Relaxed structures: HgZn4S3Se2

In HgZn4S3Se2, every Hg atom was replaced by Mg or Sn. Each began in the structure of HgZn4S3Se2, and the atoms and the lattice relaxed within its symmetry.

HgZn4S3Se2 (Imm2), relaxed in optPBE-vdW (VASP):
{"group": "Imm2", "cell": {"a": 3.995, "b": 4.015, "c": 28.757}, "sites": [["Hg", "2b", 0, 0.5, 0.398], ["S", "2a", 0, 0, 0.1479], ["S", "2a", 0, 0, 0.3404], ["S", "2a", 0, 0, 0.5568], ["Se", "2a", 0, 0, 0.7445], ["Se", "2a", 0, 0, 0.9605], ["Zn", "2b", 0, 0.5, 0.0108], ["Zn", "2b", 0, 0.5, 0.1935], ["Zn", "2b", 0, 0.5, 0.6022], ["Zn", "2b", 0, 0.5, 0.7953]]}

HgZn4S3Se2 (Imm2), relaxed in r2SCAN+SOC (our DFT code):
{"group": "Imm2", "cell": {"a": 3.933, "b": 3.952, "c": 28.218}, "sites": [["Hg", "2a", 0, 0, 0.3979], ["S", "2b", 0, 0.5, 0.148], ["S", "2b", 0, 0.5, 0.3411], ["S", "2b", 0, 0.5, 0.5564], ["Se", "2b", 0, 0.5, 0.7448], ["Se", "2b", 0, 0.5, 0.9599], ["Zn", "2a", 0, 0, 0.0104], ["Zn", "2a", 0, 0, 0.1937], ["Zn", "2a", 0, 0, 0.6021], ["Zn", "2a", 0, 0, 0.7957]]}

HgZn4S3Se2 (Imm2), relaxed in LDA (CP2K):
{"group": "Imm2", "cell": {"a": 3.877, "b": 3.895, "c": 27.837}, "sites": [["Hg", "2b", 0, 0.5, 0.3979], ["S", "2a", 0, 0, 0.1479], ["S", "2a", 0, 0, 0.3408], ["S", "2a", 0, 0, 0.5566], ["Se", "2a", 0, 0, 0.7447], ["Se", "2a", 0, 0, 0.9602], ["Zn", "2b", 0, 0.5, 0.0107], ["Zn", "2b", 0, 0.5, 0.1935], ["Zn", "2b", 0, 0.5, 0.6021], ["Zn", "2b", 0, 0.5, 0.7957]]}

MgZn4S3Se2 (Imm2), relaxed in optPBE-vdW (VASP):
{"group": "Imm2", "cell": {"a": 3.975, "b": 3.984, "c": 28.194}, "sites": [["Mg", "2a", 0, 0, 0.3978], ["S", "2b", 0, 0.5, 0.1479], ["S", "2b", 0, 0.5, 0.3467], ["S", "2b", 0, 0.5, 0.5542], ["Se", "2b", 0, 0.5, 0.7471], ["Se", "2b", 0, 0.5, 0.9547], ["Zn", "2a", 0, 0, 0.007], ["Zn", "2a", 0, 0, 0.1947], ["Zn", "2a", 0, 0, 0.6009], ["Zn", "2a", 0, 0, 0.7992]]}

SnZn4S3Se2 (Imm2), unstable to distortion according to a learned potential, relaxed in optPBE-vdW (VASP):
{"group": "Imm2", "cell": {"a": 3.989, "b": 4.032, "c": 30.055}, "sites": [["S", "2b", 0, 0.5, 0.1481], ["S", "2b", 0, 0.5, 0.3325], ["S", "2b", 0, 0.5, 0.5611], ["Se", "2b", 0, 0.5, 0.7404], ["Se", "2b", 0, 0.5, 0.9685], ["Sn", "2a", 0, 0, 0.3977], ["Zn", "2a", 0, 0, 0.0172], ["Zn", "2a", 0, 0, 0.1915], ["Zn", "2a", 0, 0, 0.6043], ["Zn", "2a", 0, 0, 0.7888]]}

SnZn4S3Se2 (Imm2), unstable to distortion according to a learned potential, relaxed in r2SCAN+SOC (our DFT code):
{"group": "Imm2", "cell": {"a": 3.925, "b": 3.966, "c": 29.687}, "sites": [["S", "2a", 0, 0, 0.1482], ["S", "2a", 0, 0, 0.3318], ["S", "2a", 0, 0, 0.5613], ["Se", "2a", 0, 0, 0.7401], ["Se", "2a", 0, 0, 0.9691], ["Sn", "2b", 0, 0.5, 0.3978], ["Zn", "2b", 0, 0.5, 0.0175], ["Zn", "2b", 0, 0.5, 0.1914], ["Zn", "2b", 0, 0.5, 0.6044], ["Zn", "2b", 0, 0.5, 0.7883]]}

SnZn4S3Se2 (Imm2), unstable to distortion according to a learned potential, relaxed in LDA (CP2K):
{"group": "Imm2", "cell": {"a": 3.861, "b": 3.903, "c": 29.286}, "sites": [["S", "2a", 0, 0, 0.1481], ["S", "2a", 0, 0, 0.3318], ["S", "2a", 0, 0, 0.5613], ["Se", "2a", 0, 0, 0.7402], ["Se", "2a", 0, 0, 0.9689], ["Sn", "2b", 0, 0.5, 0.3978], ["Zn", "2b", 0, 0.5, 0.0176], ["Zn", "2b", 0, 0.5, 0.1913], ["Zn", "2b", 0, 0.5, 0.6044], ["Zn", "2b", 0, 0.5, 0.7886]]}
